Relaxed structures: ZnIn2Se4

In ZnIn2Se4, a fraction x of the In atoms was replaced by Al. Every composition used one cell of 7 atoms with 2 of these sites, and the atoms and the lattice relaxed.

ZnIn2Se4 (I-4), relaxed in PBEsol (VASP):
{"group": "I-4", "cell": {"a": 5.678, "c": 11.505}, "sites": [["In", "2b", 0, 0, 0.5], ["In", "2d", 0, 0.5, 0.75], ["Se", "8g", 0.2113, 0.2665, 0.1327], ["Zn", "2a", 0, 0, 0]]}

ZnIn2Se4 (I-4), relaxed in rev-vdW-DF2 (CP2K):
{"group": "I-4", "cell": {"a": 5.756, "c": 11.648}, "sites": [["In", "2b", 0, 0, 0.5], ["In", "2d", 0, 0.5, 0.75], ["Se", "8g", 0.2106, 0.2677, 0.1332], ["Zn", "2a", 0, 0, 0]]}

ZnAlInSe4 (I-4), relaxed in PBEsol (VASP):
{"group": "I-4", "cell": {"a": 5.535, "c": 11.387}, "sites": [["Al", "2b", 0, 0, 0.5], ["In", "2d", 0, 0.5, 0.75], ["Se", "8g", 0.2166, 0.7251, 0.3738], ["Zn", "2a", 0, 0, 0]]}

ZnAlInSe4 (I-4), relaxed in LDA (ABINIT):
{"group": "I-4", "cell": {"a": 5.466, "c": 11.24}, "sites": [["Al", "2b", 0, 0, 0.5], ["In", "2d", 0, 0.5, 0.75], ["Se", "8g", 0.2157, 0.7226, 0.3732], ["Zn", "2a", 0, 0, 0]]}

ZnAlInSe4 (I-4), relaxed in rev-vdW-DF2 (CP2K):
{"group": "I-4", "cell": {"a": 5.603, "c": 11.507}, "sites": [["Al", "2b", 0, 0, 0.5], ["In", "2d", 0, 0.5, 0.75], ["Se", "8g", 0.2141, 0.726, 0.3739], ["Zn", "2a", 0, 0, 0]]}

ZnAl2Se4 (I-4), relaxed in LDA (ABINIT):
{"group": "I-4", "cell": {"a": 5.448, "c": 10.728}, "sites": [["Al", "2b", 0, 0, 0.5], ["Al", "2d", 0, 0.5, 0.75], ["Se", "8g", 0.2327, 0.7391, 0.3661], ["Zn", "2a", 0, 0, 0]]}

ZnAl2Se4 (I-4), relaxed in rev-vdW-DF2 (CP2K):
{"group": "I-4", "cell": {"a": 5.574, "c": 10.936}, "sites": [["Al", "2b", 0, 0, 0.5], ["Al", "2d", 0, 0.5, 0.75], ["Se", "8g", 0.2325, 0.7435, 0.3659], ["Zn", "2a", 0, 0, 0]]}
